Relaxed structures: TiPd2Sn

In TiPd2Sn, every Pd atom was replaced by Cu or Rh. Each began in the structure of TiPd2Sn, and the atoms and the lattice relaxed within its symmetry.

TiPd2Sn (I4/mmm), relaxed in AM05 (VASP):
{"group": "I4/mmm", "cell": {"a": 4.255, "c": 7.121}, "sites": [["Pd", "4d", 0, 0.5, 0.25], ["Sn", "2b", 0, 0, 0.5], ["Ti", "2a", 0, 0, 0]]}

TiPd2Sn (I4/mmm), relaxed in MS1 (VASP):
{"group": "I4/mmm", "cell": {"a": 4.376, "c": 6.828}, "sites": [["Pd", "4d", 0, 0.5, 0.25], ["Sn", "2b", 0, 0, 0.5], ["Ti", "2a", 0, 0, 0]]}

TiRh2Sn (I4/mmm), relaxed in AM05 (VASP):
{"group": "I4/mmm", "cell": {"a": 4.083, "c": 7.291}, "sites": [["Rh", "4d", 0, 0.5, 0.25], ["Sn", "2b", 0, 0, 0.5], ["Ti", "2a", 0, 0, 0]]}

TiRh2Sn (I4/mmm), relaxed in MS1 (VASP):
{"group": "I4/mmm", "cell": {"a": 4.104, "c": 7.319}, "sites": [["Rh", "4d", 0, 0.5, 0.25], ["Sn", "2b", 0, 0, 0.5], ["Ti", "2a", 0, 0, 0]]}

TiCu2Sn (I4/mmm), held on the lattice of TiPd2Sn, relaxed in PBEsol (our DFT code):
{"group": "I4/mmm", "cell": {"a": 4.25, "c": 7.16}, "sites": [["Cu", "4d", 0, 0.5, 0.25], ["Sn", "2b", 0, 0, 0.5], ["Ti", "2a", 0, 0, 0]]}

TiCu2Sn (I4/mmm), held on the lattice of TiPd2Sn, relaxed in AM05 (VASP):
{"group": "I4/mmm", "cell": {"a": 4.255, "c": 7.121}, "sites": [["Cu", "4d", 0, 0.5, 0.25], ["Sn", "2b", 0, 0, 0.5], ["Ti", "2a", 0, 0, 0]]}

TiCu2Sn (I4/mmm), held on the lattice of TiPd2Sn, relaxed in r2SCAN (our DFT code):
{"group": "I4/mmm", "cell": {"a": 4.301, "c": 7.129}, "sites": [["Cu", "4d", 0, 0.5, 0.25], ["Sn", "2b", 0, 0, 0.5], ["Ti", "2a", 0, 0, 0]]}

TiCu2Sn (I4/mmm), held on the lattice of TiPd2Sn, relaxed in MS1 (VASP):
{"group": "I4/mmm", "cell": {"a": 4.375, "c": 6.829}, "sites": [["Cu", "4d", 0, 0.5, 0.25], ["Sn", "2b", 0, 0, 0.5], ["Ti", "2a", 0, 0, 0]]}
